Relaxed structures: CuGaO2

The crystal structure of CuGaO2 was changed from P63/mmc to R-3m or I-42d. The composition was held, and the atoms and the lattice relaxed within each structure's symmetry.

CuGaO2 (P63/mmc), relaxed in r2SCAN:
{"group": "P6_3/mmc", "cell": {"a": 2.966, "c": 11.432}, "sites": [["Cu", "2c", "1/3", "2/3", 0.25], ["Ga", "2a", 0, 0, 0], ["O", "4f", "1/3", "2/3", 0.0882]]}

CuGaO2 (P63/mmc), relaxed in r2SCAN+D3(BJ)-ATM:
{"group": "P6_3/mmc", "cell": {"a": 2.957, "c": 11.42}, "sites": [["Cu", "2c", "1/3", "2/3", 0.25], ["Ga", "2a", 0, 0, 0], ["O", "4f", "1/3", "2/3", 0.0883]]}

CuGaO2 (R-3m), relaxed in r2SCAN+D3(BJ)-ATM:
{"group": "R-3m", "cell": {"a": 2.957, "c": 17.13}, "sites": [["Cu", "3a", 0, 0, 0], ["Ga", "3b", 0, 0, 0.5], ["O", "6c", 0, 0, 0.1078]]}

CuGaO2 (I-42d), unstable to distortion according to a learned potential, relaxed in PBEsol:
{"group": "I-42d", "cell": {"a": 4.612, "c": 8.752}, "sites": [["Cu", "4a", 0, 0, 0], ["Ga", "4b", 0, 0, 0.5], ["O", "8d", 0.2116, 0.75, 0.625]]}
